Computed properties of Pt3PdNi4 (Pmm2)

This crystal was derived from Co3PdNi4 (Pmm2; itself made from Ni by substitution) by replacing Co by Pt.

Structure relaxed by PBEsol in a DFT program. Also run on that structure: the hybrid HSE06. Relaxed separately: the machine-learned potential PET-OMat-S and r2SCAN.

Computing times, on virtual CPUs of a shared AMD EPYC server
Method | k-points | One run
PBEsol | 15×11×4 | 3 min on 2 CPUs
r2SCAN | 15×11×4 | 3.6 min on 2 CPUs
HSE06 | 12×9×3 | 2.2 min on 12 CPUs
PET-OMat-S | n/a | under 1 s on 1 CPU
PBEsol+DMFT (w2dynamics) | 14×10×4 | not given
One run is the wall time to compute the 8-atom cell from scratch, at fixed geometry with those k-points, plus any analysis of its bands, orbitals and charges, which differs between methods. DMFT's k-points and times are for primitive cells, which can have fewer atoms, and one run covers its bands and all the iterations of its loop.

HSE06 tends to make a metal's bands too wide and its moments too large, so a GGA is often nearer to measurement. The density of states is a broadened average over interpolated bands, and can be 20% or more from the value at the Fermi level itself. Bulk Pt3PdNi4 was computed with parallel spins. At its relaxed geometry under PBEsol, one antiparallel start ends within 15 meV per magnetic atom, so the true order is left open.

{"space_group": "Pmm2 (No. 25)", "abc_angstrom": [2.668, 3.602, 10.699], "angles": [90, 90, 90], "sites": [["Pt", "1a", 0, 0, 0.9964], ["Pt", "1d", 0.5, 0.5, 0.3877], ["Pt", "1d", 0.5, 0.5, 0.8529], ["Ni", "1a", 0, 0, 0.2645], ["Ni", "1a", 0, 0, 0.5085], ["Ni", "1d", 0.5, 0.5, 0.62], ["Ni", "1a", 0, 0, 0.7327], ["Pd", "1d", 0.5, 0.5, 0.1373]]}

At 0 K, PET-OMat-S finds no imaginary vibration in a supercell of 64 atoms.

Property | PBEsol | HSE06 | PET-OMat-S | r2SCAN
Formation energy (eV/atom) | −0.012 | n/a | −0.030 | −0.042
Spin moment per atom (μB) | 0.49 | 0.67 | n/a | 0.60
Volume per atom (Å³) | 12.85 | n/a | 13.34 | 13.13
Bulk modulus (GPa) | n/a | n/a | 206 | n/a
Density of states at E_F (states/eV per atom) | 1.58 | 0.41 | n/a | 1.08

It has no band gap in PBEsol, and the states at the Fermi level are mainly Ni d and Pt d. It has none in HSE06 either. Dynamical mean-field theory (PBEsol+DMFT in w2dynamics; U = 8.5 eV and J = 0.93 eV on Ni d; U = 5.1 eV and J = 0.7 eV on Pd d) describes the paramagnet at 600 K. Such results depend on U and J. The paramagnet is a Fermi liquid. It has a mass enhancement of 1.9 and no large unscreened d moment.